Relaxed structures: SnGe2SiSe8

In SnGe2SiSe8, one Se atom in 16 (next to 1 Ge and 1 Si) was replaced by As, Te or Bi. All runs used one cell of 24 atoms, in which the atoms and the lattice relaxed.

SnGe2SiSe8 (P-4), relaxed in r2SCAN:
{"group": "P-4", "cell": {"a": 5.971, "c": 9.719}, "sites": [["Ge", "2g", 0, 0.5, 0.737], ["Se", "4h", 0.2312, 0.756, 0.6132], ["Se", "4h", 0.2326, 0.254, 0.8626], ["Si", "1b", 0, 0, 0.5], ["Sn", "1c", 0.5, 0.5, 0]]}

SnGe2SiSe8 (P-4), relaxed in r2SCAN+D3(BJ):
{"group": "P-4", "cell": {"a": 5.825, "c": 9.793}, "sites": [["Ge", "2g", 0, 0.5, 0.7373], ["Se", "4h", 0.2322, 0.2443, 0.8629], ["Se", "4h", 0.2404, 0.7559, 0.6134], ["Si", "1b", 0, 0, 0.5], ["Sn", "1c", 0.5, 0.5, 0]]}

As substituting for Se (next to 1 Ge and 1 Si) in SnGe2SiSe8 (P-4), 1 in 16, spin-polarized, relaxed in r2SCAN:
24
Lattice="5.9115 -5.8969 -0.0388 -5.915 -5.9004 -0.042 -0.0009 5.8338 -9.8027" pbc="T T T"
Sn -2.974 2.851 -9.802
Se -1.324 -4.498 -8.578
Se -4.536 -1.551 -8.539
Se 1.395 -1.543 -8.496
Se -1.35 1.397 -8.445
Ge -0.053 -2.969 -7.267
Ge 0.012 2.905 -7.224
Se 1.379 -4.487 -6.088
As -1.531 -1.428 -6.091
Se 4.541 -1.477 -6.044
Se 1.393 1.403 -6.01
Si 0.014 -5.932 -4.977
Si -0.023 -0.029 -4.906
Se -1.425 -4.534 -3.864
Se 1.457 -7.301 -3.838
Se 4.495 -4.514 -3.78
Se 1.45 -1.405 -3.81
Ge -2.966 -5.903 -2.635
Ge 2.96 -5.907 -2.61
Se -1.485 -7.262 -1.399
Se -4.437 -4.545 -1.382
Se 1.479 -4.536 -1.387
Se -1.487 -1.419 -1.361
Sn 2.966 -2.978 -0.03

As substituting for Se (next to 1 Ge and 1 Si) in SnGe2SiSe8 (P-4), 1 in 16, spin-polarized, relaxed in PBEsol:
24
Lattice="5.7054 -5.6808 -0.0488 -5.7375 -5.713 -0.0598 0.0069 5.6115 -9.8545" pbc="T T T"
Sn -2.864 2.673 -9.83
Se -4.467 -1.461 -8.662
Se -1.291 -4.444 -8.621
Se 1.346 -1.425 -8.573
Se -1.289 1.16 -8.428
Ge -0.113 -2.829 -7.315
Ge 0.027 2.764 -7.246
As -1.61 -1.228 -6.242
Se 1.379 -4.305 -6.135
Se 4.305 -1.433 -6.081
Se 1.474 1.361 -6
Si 0.003 -5.746 -5.033
Si -0.029 -0.031 -4.953
Se 1.446 -7.154 -3.929
Se -1.381 -4.312 -3.899
Se 4.36 -4.268 -3.781
Se 1.39 -1.462 -3.848
Ge -2.906 -5.718 -2.676
Ge 2.864 -5.723 -2.633
Se -1.369 -7.011 -1.426
Se -4.406 -4.419 -1.381
Se 1.33 -4.392 -1.419
Se -1.346 -1.403 -1.346
Sn 2.859 -2.882 -0.049

As substituting for Se (next to 1 Ge and 1 Si) in SnGe2SiSe8 (P-4), 1 in 16, spin-polarized, relaxed in r2SCAN+D3(BJ):
24
Lattice="5.764 -5.7409 -0.0421 -5.7626 -5.7396 -0.0478 -0.0053 5.6702 -9.8912" pbc="T T T"
Sn -2.903 2.759 -9.886
Se -1.287 -4.436 -8.662
Se -4.43 -1.455 -8.631
Se 1.361 -1.45 -8.58
Se -1.313 1.288 -8.519
Ge -0.057 -2.889 -7.339
Ge 0.01 2.821 -7.293
Se 1.403 -4.369 -6.155
As -1.559 -1.398 -6.146
Se 4.372 -1.444 -6.103
Se 1.41 1.356 -6.07
Si 0.019 -5.775 -5.03
Si -0.03 -0.038 -4.955
Se 1.422 -7.165 -3.874
Se -1.38 -4.35 -3.907
Se 4.382 -4.344 -3.818
Se 1.415 -1.425 -3.844
Ge -2.891 -5.736 -2.667
Ge 2.889 -5.755 -2.631
Se -1.389 -7.053 -1.417
Se -4.383 -4.424 -1.397
Se 1.39 -4.418 -1.4
Se -1.393 -1.388 -1.369
Sn 2.893 -2.895 -0.033

As substituting for Se (next to 1 Ge and 1 Si) in SnGe2SiSe8 (P-4), 1 in 16, spin-polarized, relaxed in HSE06:
24
Lattice="5.9765 -5.9738 -0.0357 -5.9828 -5.9801 -0.0399 -0.0004 5.9152 -9.7458" pbc="T T T"
Sn -3.005 2.898 -9.751
Se -1.348 -4.521 -8.523
Se -4.576 -1.606 -8.481
Se 1.41 -1.599 -8.445
Se -1.374 1.467 -8.396
Ge -0.051 -3.012 -7.223
Ge 0.012 2.949 -7.179
As -1.514 -1.443 -6.053
Se 1.359 -4.547 -6.047
Se 4.623 -1.493 -6.006
Se 1.376 1.428 -5.975
Si 0.01 -6.01 -4.943
Si -0.02 -0.019 -4.874
Se 1.473 -7.36 -3.814
Se -1.448 -4.635 -3.835
Se 4.542 -4.602 -3.753
Se 1.462 -1.384 -3.786
Ge -2.999 -5.987 -2.615
Ge 2.991 -5.981 -2.596
Se -1.539 -7.374 -1.39
Se -4.448 -4.604 -1.369
Se 1.528 -4.593 -1.375
Se -1.54 -1.439 -1.361
Sn 2.998 -3.019 -0.028

Te substituting for Se (next to 1 Ge and 1 Si) in SnGe2SiSe8 (P-4), 1 in 16, relaxed in r2SCAN:
24
Lattice="6.0049 -6.054 -0.0301 -5.9971 -6.0462 -0.0245 0.0006 6.0055 -9.7113" pbc="T T T"
Se -1.374 -4.605 -8.503
Se -4.6 -1.606 -8.443
Se 1.401 -1.645 -8.434
Se -1.38 1.533 -8.379
Ge 0.007 -3.146 -7.25
Ge 0.001 3.011 -7.158
Se 1.394 -4.656 -6.025
Te -1.536 -1.51 -5.993
Se 4.633 -1.506 -5.979
Se 1.393 1.511 -5.933
Si 0.008 -6.085 -4.899
Si 0.015 0.065 -4.812
Se 1.459 -7.433 -3.751
Se -1.446 -4.701 -3.798
Se 4.54 -4.627 -3.733
Se 1.461 -1.356 -3.749
Ge -2.97 -6.064 -2.568
Ge 3.001 -6.037 -2.57
Se -4.421 -4.646 -1.357
Se 1.526 -4.646 -1.359
Se -1.525 -1.4 -1.363
Se -1.52 -7.469 -1.343
Sn 3.002 -3.054 -0.026
Sn -2.972 -3.019 -0.03

Te substituting for Se (next to 1 Ge and 1 Si) in SnGe2SiSe8 (P-4), 1 in 16, relaxed in PBEsol:
24
Lattice="5.855 -5.8997 -0.0293 -5.8456 -5.8904 -0.023 0.0003 5.8535 -9.723" pbc="T T T"
Se -1.33 -4.567 -8.511
Se -4.493 -1.49 -8.454
Se 1.351 -1.522 -8.459
Se -1.352 1.412 -8.38
Ge 0.011 -3.063 -7.26
Ge -0.003 2.929 -7.164
Se 1.438 -4.536 -6.028
Te -1.572 -1.467 -5.998
Se 4.441 -1.463 -5.984
Se 1.436 1.473 -5.936
Si 0.006 -5.922 -4.905
Si 0.018 0.064 -4.817
Se 1.418 -7.313 -3.758
Se -1.414 -4.5 -3.808
Se 1.42 -1.398 -3.751
Se 4.429 -4.433 -3.744
Ge -2.89 -5.911 -2.567
Ge 2.929 -5.881 -2.573
Se -4.386 -4.536 -1.352
Se 1.415 -4.532 -1.356
Se -1.404 -1.359 -1.368
Se -1.396 -7.266 -1.328
Sn 2.932 -2.977 -0.022
Sn -2.894 -2.94 -0.03

Te substituting for Se (next to 1 Ge and 1 Si) in SnGe2SiSe8 (P-4), 1 in 16, relaxed in r2SCAN+D3(BJ):
24
Lattice="5.8554 -5.8942 -0.0261 -5.8475 -5.8863 -0.0201 0.0007 5.8539 -9.7993" pbc="T T T"
Se -1.335 -4.535 -8.57
Se -4.501 -1.499 -8.524
Se 1.372 -1.534 -8.502
Se -1.346 1.436 -8.46
Ge 0.015 -3.056 -7.312
Ge -0.004 2.934 -7.227
Se 1.416 -4.525 -6.066
Te -1.553 -1.468 -6.044
Se 4.459 -1.461 -6.031
Se 1.414 1.473 -5.995
Si 0.005 -5.918 -4.934
Si 0.019 0.066 -4.855
Se 1.414 -7.289 -3.772
Se -1.412 -4.515 -3.819
Se 4.428 -4.447 -3.762
Se 1.431 -1.376 -3.785
Ge -2.894 -5.904 -2.581
Ge 2.927 -5.876 -2.587
Se -4.371 -4.525 -1.363
Se 1.435 -4.524 -1.364
Se -1.428 -1.367 -1.384
Se -1.423 -7.263 -1.336
Sn 2.928 -2.971 -0.019
Sn -2.896 -2.939 -0.03

Te substituting for Se (next to 1 Ge and 1 Si) in SnGe2SiSe8 (P-4), 1 in 16, relaxed in HSE06:
24
Lattice="6.0555 -6.1099 -0.032 -6.0506 -6.105 -0.0277 0.0011 6.0582 -9.6795" pbc="T T T"
Se -1.396 -4.621 -8.477
Se -4.626 -1.659 -8.41
Se 1.412 -1.698 -8.409
Se -1.395 1.578 -8.348
Ge 0.001 -3.179 -7.227
Ge 0.004 3.037 -7.131
Se 1.375 -4.703 -6.012
Te -1.52 -1.526 -5.973
Se 4.703 -1.522 -5.961
Se 1.375 1.521 -5.91
Si 0.008 -6.146 -4.888
Si 0.01 0.063 -4.796
Se -1.459 -4.777 -3.792
Se 1.478 -7.477 -3.748
Se 4.575 -4.701 -3.723
Se 1.471 -1.339 -3.735
Ge -2.998 -6.122 -2.568
Ge 3.024 -6.095 -2.566
Se -1.568 -7.551 -1.352
Se -4.427 -4.684 -1.357
Se 1.568 -4.685 -1.36
Se -1.572 -1.416 -1.355
Sn 3.027 -3.083 -0.03
Sn -3 -3.049 -0.029

Bi substituting for Se (next to 1 Ge and 1 Si) in SnGe2SiSe8 (P-4), 1 in 16, relaxed in r2SCAN:
24
Lattice="5.8627 -5.9267 -0.0571 -5.8702 -5.937 -0.103 -0.0321 5.8 -9.9511" pbc="T T T"
Sn -2.945 2.786 -9.961
Se -1.36 -4.698 -8.855
Se -4.585 -1.709 -8.825
Se 1.293 -1.692 -8.691
Se -1.369 1.272 -8.463
Ge -0.184 -3.125 -7.49
Ge 0.016 2.835 -7.288
Bi -1.804 -1.17 -6.456
Se 1.317 -4.557 -6.257
Se 4.503 -1.541 -6.146
Se 1.471 1.494 -6
Si 0.014 -6.033 -5.121
Si 0.011 0.073 -4.918
Se 1.522 -7.351 -3.977
Se -1.386 -4.638 -3.964
Se 1.423 -1.384 -3.852
Se 4.478 -4.462 -3.769
Ge -2.93 -5.974 -2.695
Ge 2.953 -5.925 -2.668
Se 1.428 -4.587 -1.463
Se -1.46 -7.342 -1.448
Se -4.363 -4.593 -1.427
Se -1.458 -1.436 -1.434
Sn 2.942 -3.076 -0.084

Bi substituting for Se (next to 1 Ge and 1 Si) in SnGe2SiSe8 (P-4), 1 in 16, relaxed in PBEsol:
24
Lattice="5.6438 -5.7293 -0.0342 -5.6118 -5.6999 -0.1067 -0.072 5.6065 -10.1461" pbc="T T T"
Sn -2.856 2.659 -10.108
Se -1.323 -4.633 -8.999
Se -4.44 -1.576 -9.013
Se 1.153 -1.522 -8.882
Se -1.21 1.001 -8.61
Ge -0.265 -2.968 -7.626
Ge 0.037 2.677 -7.403
Bi -1.902 -0.96 -6.601
Se 1.32 -4.307 -6.346
Se 4.238 -1.513 -6.284
Se 1.555 1.46 -6.063
Si 0.037 -5.824 -5.225
Si 0.02 0.108 -5
Se 1.542 -7.169 -4.091
Se -1.304 -4.415 -4.022
Se 1.337 -1.442 -3.94
Se 4.331 -4.176 -3.824
Ge -2.83 -5.767 -2.719
Ge 2.853 -5.687 -2.701
Se -4.306 -4.431 -1.462
Se 1.275 -4.352 -1.541
Se -1.272 -7 -1.415
Se -1.346 -1.325 -1.416
Sn 2.862 -2.997 -0.084

Bi substituting for Se (next to 1 Ge and 1 Si) in SnGe2SiSe8 (P-4), 1 in 16, relaxed in r2SCAN+D3(BJ):
24
Lattice="5.7342 -5.765 -0.0535 -5.6977 -5.7315 -0.1057 -0.0575 5.6231 -10.0758" pbc="T T T"
Sn -2.869 2.703 -10.076
Se -1.311 -4.606 -8.965
Se -4.488 -1.586 -8.949
Se 1.282 -1.576 -8.8
Se -1.35 1.142 -8.564
Ge -0.163 -3.023 -7.59
Ge -0.005 2.732 -7.387
Bi -1.829 -1.163 -6.494
Se 1.353 -4.397 -6.324
Se 4.333 -1.512 -6.232
Se 1.48 1.431 -6.103
Si 0.026 -5.838 -5.18
Si 0.009 0.057 -4.976
Se 1.485 -7.181 -4.011
Se -1.327 -4.411 -4.018
Se 1.401 -1.406 -3.901
Se 4.384 -4.281 -3.829
Ge -2.835 -5.761 -2.724
Ge 2.895 -5.749 -2.696
Se -1.332 -7.068 -1.453
Se 1.361 -4.44 -1.478
Se -1.363 -1.386 -1.468
Se -4.297 -4.432 -1.446
Sn 2.889 -2.981 -0.076

Bi substituting for Se (next to 1 Ge and 1 Si) in SnGe2SiSe8 (P-4), 1 in 16, relaxed in HSE06:
24
Lattice="5.9032 -5.994 -0.0584 -5.9509 -6.0441 -0.1 -0.0094 5.8855 -9.8709" pbc="T T T"
Sn -2.97 2.827 -9.883
Se -1.394 -4.737 -8.777
Se -4.616 -1.784 -8.743
Se 1.284 -1.753 -8.616
Se -1.379 1.346 -8.385
Ge -0.205 -3.173 -7.424
Ge 0.036 2.885 -7.222
Bi -1.774 -1.146 -6.451
Se 1.279 -4.628 -6.206
Se 4.58 -1.543 -6.093
Se 1.465 1.53 -5.928
Si -0.002 -6.127 -5.08
Si 0.012 0.086 -4.883
Se 1.541 -7.422 -3.966
Se -1.421 -4.759 -3.921
Se 1.429 -1.364 -3.819
Se 4.506 -4.545 -3.728
Ge -2.981 -6.082 -2.674
Ge 2.968 -6.006 -2.654
Se -1.539 -7.495 -1.451
Se 1.457 -4.654 -1.452
Se -4.383 -4.674 -1.405
Se -1.508 -1.475 -1.422
Sn 2.954 -3.12 -0.091
